Relaxed structures: PbZnO2

The amount of Al in strained PbZnO2 was varied, by putting it in place of one Zn atom in cells of 32 and 16 atoms. In each cell the atoms and the lattice normal to the strained plane relaxed.

PbZnO2 (P4/nmm), under +2% of biaxial strain in the (001) plane (on the ordered crystal's own axes), relaxed in PBEsol (VASP):
{"group": "P4/nmm", "origin": 2, "cell": {"a": 4.06, "c": 8.738}, "sites": [["O", "2a", 0.25, 0.75, 0], ["O", "2b", 0.25, 0.75, 0.5], ["Pb", "2c", 0.25, 0.25, 0.6323], ["Zn", "2c", 0.25, 0.25, 0.9762]]}

PbZnO2 (P4/nmm), under +2% of biaxial strain in the (001) plane (on the ordered crystal's own axes), relaxed in PW91 (SIESTA):
{"group": "P4/nmm", "origin": 2, "cell": {"a": 4.06, "c": 9.247}, "sites": [["O", "2a", 0.25, 0.75, 0], ["O", "2b", 0.25, 0.75, 0.5], ["Pb", "2c", 0.25, 0.25, 0.6311], ["Zn", "2c", 0.25, 0.25, 0.9731]]}

Al substituting for Zn in PbZnO2 (P4/nmm), under +2% of biaxial strain in the (001) plane (on the ordered crystal's own axes), 12.5% Al, relaxed in PBEsol (VASP):
{"group": "I4mm", "cell": {"a": 8.12, "c": 17.573}, "sites": [["Al", "2a", 0, 0, 0.7414], ["O", "8d", 0, 0.2284, 0.7493], ["O", "8d", 0, 0.2491, 0.5011], ["O", "8d", 0, 0.2506, 0.0002], ["O", "8d", 0, 0.257, 0.2489], ["Pb", "2a", 0, 0, 0.0647], ["Pb", "2a", 0, 0, 0.5664], ["Pb", "4b", 0, 0.5, 0.0654], ["Pb", "8c", 0.2491, 0.2491, 0.4354], ["Zn", "2a", 0, 0, 0.2317], ["Zn", "4b", 0, 0.5, 0.233], ["Zn", "8c", 0.2493, 0.2493, 0.2647]]}

Al substituting for Zn in PbZnO2 (P4/nmm), under +2% of biaxial strain in the (001) plane (on the ordered crystal's own axes), 12.5% Al, relaxed in PW91 (SIESTA):
{"group": "I4mm", "cell": {"a": 8.12, "c": 18.477}, "sites": [["Al", "2a", 0, 0, 0.7391], ["O", "8d", 0, 0.2308, 0.7484], ["O", "8d", 0, 0.2491, 0.5015], ["O", "8d", 0, 0.2505, 0.0001], ["O", "8d", 0, 0.2559, 0.2491], ["Pb", "2a", 0, 0, 0.0647], ["Pb", "2a", 0, 0, 0.5673], ["Pb", "4b", 0, 0.5, 0.0655], ["Pb", "8c", 0.2489, 0.2489, 0.4357], ["Zn", "2a", 0, 0, 0.2298], ["Zn", "4b", 0, 0.5, 0.2306], ["Zn", "8c", 0.2487, 0.2487, 0.2669]]}

Al substituting for Zn in PbZnO2 (P4/nmm), under +2% of biaxial strain in the (001) plane (on the ordered crystal's own axes), 25% Al, relaxed in PBEsol (VASP):
{"group": "I4mm", "cell": {"a": 5.742, "c": 17.69}, "sites": [["Al", "2a", 0, 0, 0.7388], ["O", "8c", 0.232, 0.232, 0.7483], ["O", "8c", 0.2494, 0.2494, 0.5012], ["Pb", "2a", 0, 0, 0.0644], ["Pb", "2a", 0, 0, 0.5655], ["Pb", "4b", 0, 0.5, 0.4365], ["Zn", "2a", 0, 0, 0.2268], ["Zn", "4b", 0, 0.5, 0.2667]]}

Al substituting for Zn in PbZnO2 (P4/nmm), under +2% of biaxial strain in the (001) plane (on the ordered crystal's own axes), 25% Al, relaxed in PW91 (SIESTA):
{"group": "I4mm", "cell": {"a": 5.742, "c": 18.584}, "sites": [["Al", "2a", 0, 0, 0.7354], ["O", "8c", 0.2347, 0.2347, 0.747], ["O", "8c", 0.2495, 0.2495, 0.5019], ["Pb", "2a", 0, 0, 0.0653], ["Pb", "2a", 0, 0, 0.5667], ["Pb", "4b", 0, 0.5, 0.4373], ["Zn", "2a", 0, 0, 0.2249], ["Zn", "4b", 0, 0.5, 0.2688]]}
